Monoclinic Ta2NbCrV2C4 from first principles

Ta2NbCrV2C4 was built from TaNbVC2 (R3m; itself made from Ta2VC2 by substitution) by making a 1 + 1 superlattice of Nb and Hf (11-20) planes, then replacing Hf by Cr.

Method
PBE: plane-wave DFT (VASP), gave the structure
MACE-MPA-0: machine-learned potential, relaxed for itself
revTPSS: meta-GGA DFT (VASP), relaxed for itself

Computing times, on virtual CPUs of a shared server
Method | k-points | Work | Runs | Total CPU time
PBE (VASP) | 10×6×4 | 4 cells of 10 atoms, relaxed | 25 | 7.6 h
revTPSS (VASP) | 10×6×4 | 2 cells of 10 atoms, relaxed | 18 | 13 h
MACE-MPA-0 | n/a | 4 cells of 10 atoms, relaxed, some with phonons and elastic constants | 254 | 8 min
This crystal was computed as one of a series. A total includes any relaxation, mostly from another method's geometry, and further runs for band edges, spin states, other properties or references, whose cells and meshes can differ.

The formation energy's elemental references include diamond-cubic C. The density of states is a broadened average over interpolated bands, and can be 20% or more from the value at the Fermi level itself. The spins were started parallel, and another order may lie lower.

Properties
Formation energy (eV/atom): PBE gives −0.455, MACE-MPA-0 gives −0.458
Spin moment per atom (μB): PBE gives 0.03, revTPSS gives 0.11
Volume per atom (Å³): PBE gives 11.46, MACE-MPA-0 gives 11.35
Bulk modulus (GPa): MACE-MPA-0 gives 271
Density of states at E_F (states/eV per atom): PBE gives 0.59, revTPSS gives 0.52

It has no band gap in PBE, and the states at the Fermi level are mainly Cr d, V d and Ta d.

Stability
At 0 K, MACE-MPA-0 finds no imaginary vibration in a supercell of 80 atoms.

Structure
Monoclinic, Pm (No. 6), with a = 5.268 Å, b = 3.046 Å, c = 7.343 Å, β = 103.5°
C 1a (0.385, 0, 0.166), 1b (0.889, 1/2, 0.161), 1a (0.601, 0, 0.828), 1b (0.118, 1/2, 0.822)
V 1a (0.004, 0, 0.998), 1b (0.495, 1/2, 0.997)
Cr 1a (0.231, 0, 0.688)
Nb 1b (0.725, 1/2, 0.666)
Ta 1a (0.777, 0, 0.332), 1b (0.275, 1/2, 0.340)